Crystal record: Hf2As2Se (P-3m1)

This crystal was modelled from Hf2N2Se (P-3m1) by replacing N by As.

How was it computed?
r2SCAN: meta-GGA DFT (our DFT code), gave the structure
HSE06: hybrid DFT (VASP), at the r2SCAN geometry
PBEsol: plane-wave DFT (GPAW), relaxed for itself

Computing times, on virtual CPUs of a shared AMD EPYC server
Method | k-points | One run
r2SCAN (our DFT code) | 11×11×6 | not given
r2SCAN (VASP) | 11×11×6 | not given
PBEsol (GPAW) | 11×11×6 | 2.7 min on 2 CPUs
rSCAN (GPAW) | 11×11×6 | 2.7 min on 6 CPUs
TASK (VASP) | 11×11×6 | not given
HSE06 (VASP) | 6×6×3 | not given
HSEsol (VASP) | 6×6×3 | not given
One run is the wall time to compute the 5-atom cell from scratch, at fixed geometry with those k-points, plus any analysis of its bands, orbitals and charges, which differs between methods.

A machine-learned potential finds that this structure, once disturbed, distorts and gains at least 122 meV per atom. The density of states is a broadened average over interpolated bands, and can be 20% or more from the value at the Fermi level itself. A review of the runs doubts the band gap from rSCAN (GPAW), as a threshold in the analysis may have set a very small gap to zero, or decided whether a gap counts as direct.

Where are the atoms?
The crystal is trigonal (P-3m1). Its primitive cell in extended XYZ format, in Å:
5
Lattice="4.2253 0 0 -2.1126 3.6592 0 0 0 7.3627" pbc="T T T"
As 0 2.439 4.605
As 2.113 1.22 2.758
Se 0 0 0
Hf 0 2.439 1.826
Hf 2.113 1.22 5.536

What does the calculation predict?
Property | r2SCAN | HSE06 | PBEsol
Band gap (eV) | 0.02 | 0.19 | 0.00
Formation energy (eV/atom) | −0.750 | n/a | −0.600
Volume per atom (Å³) | 22.77 | n/a | 21.36
Density of states at E_F (states/eV per atom) | n/a | n/a | 0.23

rSCAN in the program GPAW disagrees on the density of states at E_F, giving 0.02 states/eV per atom.

What is known of its stability?
At 0 K, local-orbital AM05 in the program SIESTA finds no imaginary vibration at the zone centre, though the machine-learned potential PET-MAD-S 1.6 finds it unstable, with imaginary vibration at the zone centre (down to 28i cm⁻¹).